K2CdCoP2 (Cmce)

The starting structure is that of K2LiInAs2 (Cmce), with Li replaced by Co, In replaced by Cd, and As replaced by P.

VASP relaxed the atoms and the lattice in PBE, with PBE PAW potentials (P, K_sv, Co, Cd), a 520 eV cutoff, Gaussian smearing of 0.1 eV and 3×3×5 k-points along the computed cell's own vectors. The spins are collinear and spin–orbit coupling is left out, so no moment has an orbital part. An atom's moment is the part within a sphere round it, so the atoms' moments needn't add up to the cell's. In a test, such moments on V to Ni lay typically 0.2 to 0.4 μB from measured ordered moments. In a test, a search of spin orders like the one below ended with antiparallel spins for three in four known antiferromagnets, and with parallel ones for seven in eight ferromagnets.

Computing times, on virtual CPUs of a shared server
Method | k-points | Work | Runs | Total CPU time
PBE (VASP) | 3×3×5 | 1 cell of 24 atoms, relaxed | 10 | 7 h
A total includes any relaxation, mostly from another method's geometry, and further runs for band edges, spin states, other properties or references, whose cells and meshes can differ.

A machine-learned potential finds that the relaxed structure, once disturbed, distorts and gains about 34 meV per atom or more. The PBE formation energy is against the pure elements, each relaxed by the same method, and has no fitted corrections. In a test on known compounds, such values lay typically 0.05 eV per atom from measured enthalpies, and over 0.18 in one case of ten. It doesn't show whether the crystal is stable against other compounds.

The crystal is orthorhombic (Cmce). Its 24-atom cell in extended XYZ format, in Å:
24
Lattice="6.0452 -7.7873 0 6.0452 7.7873 0 0 0 6.0898" pbc="T T T"
P 3.023 -1.453 4.567
P 3.023 1.453 1.522
P 9.068 1.453 1.522
P 9.068 -1.453 4.567
P 6.045 -6.481 4.234
P 6.045 -1.306 1.189
P 6.045 6.481 1.856
P 6.045 1.306 4.9
K 9.068 2.698 4.567
K 9.068 -2.698 1.522
K 3.023 -2.698 1.522
K 3.023 2.698 4.567
K 6.045 -2.715 4.433
K 6.045 -5.072 1.388
K 6.045 2.715 1.657
K 6.045 5.072 4.702
Co 7.5 0 0
Co 10.636 0 3.045
Co 4.591 0 0
Co 1.455 0 3.045
Cd 10.546 0 0
Cd 7.589 0 3.045
Cd 1.544 0 0
Cd 4.501 0 3.045

Spin moments in μB, in the same order of atoms:
PBE: 0.00 0.00 0.00 0.00 0.00 0.00 0.00 0.00 0.00 0.00 0.00 0.00 0.00 0.00 0.00 0.00 1.53 −1.52 −1.52 1.53 0.00 0.00 0.00 0.00

Net spin moment of the 24-atom cell: PBE gives 0.00 μB
Formation energy: PBE gives −0.204 eV/atom
Volume: PBE gives 23.89 Å³ per atom

In PBE the state given has antiparallel spins that cancel, and a gap at the computed k-points. Its spins started with sizes of 2.5 μB on Co. The crystal was first relaxed from a start with parallel spins, and two other patterns of signs were then tried at that geometry. The lower lay 23 meV per atom of Co below the first state, so it was relaxed in its turn and is the one given. The first had parallel spins, with a net moment of 6.56 μB for this cell. An order that wasn't tried may lie lower. The relaxation kept the symmetry of the atoms and their starting spins. Any distortions of under 0.02 Å were then averaged out.